Relaxed structures: Pd2AuCu2

In Pd2AuCu2, a fraction x of the Pd atoms was replaced by Pt. Every composition used one cell of 5 atoms with 2 of these sites, and the atoms and the lattice relaxed.

Pd2AuCu2 (C2/m), relaxed in BEEF-vdW (VASP):
{"group": "C2/m", "cell": {"a": 8.491, "b": 3.999, "c": 5.939, "beta": 131.73}, "sites": [["Au", "2a", 0, 0, 0], ["Cu", "4i", 0.0926, 0.5, 0.7874], ["Pd", "4i", 0.2025, 0, 0.6163]]}

Pd2AuCu2 (C2/m), relaxed in HSE06 (our DFT code):
{"group": "C2/m", "cell": {"a": 8.325, "b": 3.951, "c": 5.815, "beta": 131.29}, "sites": [["Au", "2a", 0, 0, 0], ["Cu", "4i", 0.0924, 0.5, 0.7878], ["Pd", "4i", 0.2034, 0, 0.6173]]}

Pd2AuCu2 (C2/m), relaxed in rev-vdW-DF2 (CP2K):
{"group": "C2/m", "cell": {"a": 8.417, "b": 3.93, "c": 5.897, "beta": 132.22}, "sites": [["Au", "2a", 0, 0, 0], ["Cu", "4i", 0.0936, 0.5, 0.7893], ["Pd", "4i", 0.2017, 0, 0.6142]]}

PdPtAuCu2 (Cm), relaxed in PBEsol (our DFT code):
{"group": "Cm", "cell": {"a": 8.325, "b": 3.891, "c": 5.828, "beta": 132.29}, "sites": [["Au", "2a", 0.0015, 0, 0.0007], ["Cu", "2a", 0.0921, 0.5, 0.7868], ["Cu", "2a", 0.4077, 0, 0.2112], ["Pd", "2a", 0.2981, 0.5, 0.3866], ["Pt", "2a", 0.2006, 0, 0.6148]]}

PdPtAuCu2 (Cm), relaxed in BEEF-vdW (VASP):
{"group": "Cm", "cell": {"a": 8.508, "b": 4.005, "c": 5.949, "beta": 131.9}, "sites": [["Au", "2a", 0.0013, 0, 0.0009], ["Cu", "2a", 0.0908, 0.5, 0.7845], ["Cu", "2a", 0.4088, 0, 0.2124], ["Pd", "2a", 0.2977, 0.5, 0.3854], ["Pt", "2a", 0.2014, 0, 0.6169]]}

PdPtAuCu2 (Cm), relaxed in HSE06 (our DFT code):
{"group": "Cm", "cell": {"a": 8.347, "b": 3.956, "c": 5.836, "beta": 131.55}, "sites": [["Au", "2a", 0.0006, 0, 0.0004], ["Cu", "2a", 0.0914, 0.5, 0.7857], ["Cu", "2a", 0.4087, 0, 0.2122], ["Pd", "2a", 0.2972, 0.5, 0.3853], ["Pt", "2a", 0.2022, 0, 0.6165]]}

PdPtAuCu2 (Cm), relaxed in rev-vdW-DF2 (CP2K):
{"group": "Cm", "cell": {"a": 8.445, "b": 3.943, "c": 5.912, "beta": 132.35}, "sites": [["Au", "2a", 0.0014, 0, 0.0008], ["Cu", "2a", 0.092, 0.5, 0.7868], ["Cu", "2a", 0.4076, 0, 0.2109], ["Pd", "2a", 0.2982, 0.5, 0.3868], ["Pt", "2a", 0.2008, 0, 0.6147]]}

Pt2AuCu2 (C2/m), relaxed in PBEsol (our DFT code):
{"group": "C2/m", "cell": {"a": 8.373, "b": 3.887, "c": 5.872, "beta": 132.49}, "sites": [["Au", "2a", 0, 0, 0], ["Cu", "4i", 0.0922, 0.5, 0.7888], ["Pt", "4i", 0.1996, 0, 0.6119]]}

Pt2AuCu2 (C2/m), relaxed in BEEF-vdW (VASP):
{"group": "C2/m", "cell": {"a": 8.538, "b": 3.996, "c": 5.984, "beta": 132.1}, "sites": [["Au", "2a", 0, 0, 0], ["Cu", "4i", 0.0911, 0.5, 0.7872], ["Pt", "4i", 0.1999, 0, 0.6131]]}

Pt2AuCu2 (C2/m), relaxed in rev-vdW-DF2 (CP2K):
{"group": "C2/m", "cell": {"a": 8.484, "b": 3.934, "c": 5.955, "beta": 132.51}, "sites": [["Au", "2a", 0, 0, 0], ["Cu", "4i", 0.0926, 0.5, 0.7895], ["Pt", "4i", 0.1996, 0, 0.6111]]}
